Computed properties of Cd2In3MnS8 (R-3m)

This crystal was modelled from Mg2In3MnS8 (R-3m) by replacing Mg by Cd.

Method
The geometry is from r2SCAN (VASP, 500 eV cutoff) under symmetry constraints. Single-point runs followed with MGGAC (VASP). Values from PBEsol (GPAW) and the machine-learned potential SevenNet-l3i5 follow a separate relaxation.

Computing times, on virtual CPUs of a shared Intel Xeon server
Method | k-points | One run
r2SCAN (VASP) | 5×5×5 | not given
PBEsol (GPAW) | 5×5×5 | 4.2 min on 8 CPUs
MGGAC (VASP) | 5×5×5 | not given
MS2 (GPAW) | 5×5×5 | 6.3 min on 8 CPUs
HSE06 (VASP) | 3×3×3 | not given
SevenNet-l3i5 | n/a | 1.2 s on 1 CPU
PBEsol+DMFT (w2dynamics) | 6×6×6 | not given
One run is the wall time to compute the 14-atom cell from scratch, at fixed geometry with those k-points, plus any analysis of its bands, orbitals and charges, which differs between methods. DMFT's k-points and times are for primitive cells, which can have fewer atoms, and one run covers its bands and all the iterations of its loop.

r2SCAN tends to overstate a metal's moments. The formation energy's elemental references include antiferromagnetic fcc Mn and the S8 molecule. Optical values are for the mean permittivity over polarisations, from direct transitions, broadened by 0.1 eV or more, and lack excitons, local fields and phonons. They have a k-mesh of their own (8×8×8), which can leave them a few per cent off. In tests on transparent crystals, the index at 589 nm was typically 11% too high in PBEsol and 6% too high in r2SCAN. Where d or f shells are partly filled, semilocal DFT can put their empty levels several eV too low, or make an insulator a metal, and the spectrum is then far off. In tests on known crystals, the index and extinction at 193 nm were typically 0.1 off, and at times 0.6. MGGAC is a meta-GGA whose exchange comes from a model hole and depends on the kinetic energy density alone. The spins were started parallel, and another order may lie lower.

Structure
The crystal is trigonal, R-3m (No. 166, hexagonal axes), with a = 7.669 Å, c = 18.551 Å. Its sites are Cd 6c (0, 0, 0.3769); S 6c (0, 0, 0.2405), 18h (0.1498, 0.2996, 0.0822); Mn 3a (0, 0, 0); In 9d (0, 1/2, 1/2).

Stability
At 0 K, SevenNet-l3i5 finds no imaginary vibration at the zone centre.

Properties
Property | Method and value
Formation energy (eV/atom) | r2SCAN gives −0.804, PBEsol gives −0.605, SevenNet-l3i5 gives −0.588
Spin moment per atom (μB) | r2SCAN gives 0.29, PBEsol gives 0.29, MGGAC gives 0.29
Volume per atom (Å³) | r2SCAN gives 22.50, PBEsol gives 21.82, SevenNet-l3i5 gives 23.01
Reflectance at 589 nm (%) | r2SCAN gives 19.7, MGGAC gives 15.0
Refractive index at 589 nm | r2SCAN gives 2.58, MGGAC gives 2.25
Extinction coefficient at 193 nm | r2SCAN gives 1.84, MGGAC gives 1.36
Bulk modulus (GPa) | SevenNet-l3i5 gives 62

It has no band gap in r2SCAN, and the states at the Fermi level are mainly S p and Mn d. Dynamical mean-field theory (PBEsol+DMFT in w2dynamics; U = 6 eV and J = 0.76 eV on Mn d; a static U of 3 eV on S p) describes the paramagnet at 600 K. Such results depend on U and J, and some true Mott insulators stay metals. The paramagnet is a bad metal with frozen moments, and no quasiparticles at the Fermi level. It has unscreened d moments of up to 4.0 μB.